Relaxed structures: Pb3C2Ge

A uniaxial stress strained Pb3C2Ge along [0001]. Positive strain is tensile. Indices refer to the conventional cell of the ordered crystal (P3m1). The atoms and the rest of the lattice relaxed, so that the only stress is the imposed one.

Pb3C2Ge (P3m1), +1.5% uniaxial strain along [0001], relaxed in PBEsol (GPAW):
{"group": "P3m1", "cell": {"a": 3.89, "c": 10.256}, "sites": [["C", "1b", "1/3", "2/3", 0.9831], ["C", "1c", "2/3", "1/3", 0.6865], ["Ge", "1a", 0, 0, 0.3446], ["Pb", "1a", 0, 0, 0.6185], ["Pb", "1b", "1/3", "2/3", 0.2048], ["Pb", "1c", "2/3", "1/3", 0.9125]]}

Pb3C2Ge (P3m1), +3% uniaxial strain along [0001], relaxed in PBEsol (GPAW):
{"group": "P3m1", "cell": {"a": 3.868, "c": 10.408}, "sites": [["C", "1b", "1/3", "2/3", 0.9832], ["C", "1c", "2/3", "1/3", 0.6886], ["Ge", "1a", 0, 0, 0.3451], ["Pb", "1a", 0, 0, 0.6188], ["Pb", "1b", "1/3", "2/3", 0.2026], ["Pb", "1c", "2/3", "1/3", 0.9117]]}

Pb3C2Ge (P3m1), +4.5% uniaxial strain along [0001], relaxed in PBEsol (GPAW):
{"group": "P3m1", "cell": {"a": 3.849, "c": 10.56}, "sites": [["C", "1b", "1/3", "2/3", 0.9833], ["C", "1c", "2/3", "1/3", 0.6904], ["Ge", "1a", 0, 0, 0.3453], ["Pb", "1a", 0, 0, 0.6196], ["Pb", "1b", "1/3", "2/3", 0.2003], ["Pb", "1c", "2/3", "1/3", 0.9111]]}

Pb3C2Ge (P3m1), +4.5% uniaxial strain along [0001], other dimensions held, relaxed in PBEsol (GPAW):
{"group": "P3m1", "cell": {"a": 3.909, "c": 10.56}, "sites": [["C", "1b", "1/3", "2/3", 0.9835], ["C", "1c", "2/3", "1/3", 0.6897], ["Ge", "1a", 0, 0, 0.3433], ["Pb", "1a", 0, 0, 0.6202], ["Pb", "1b", "1/3", "2/3", 0.2013], ["Pb", "1c", "2/3", "1/3", 0.9119]]}
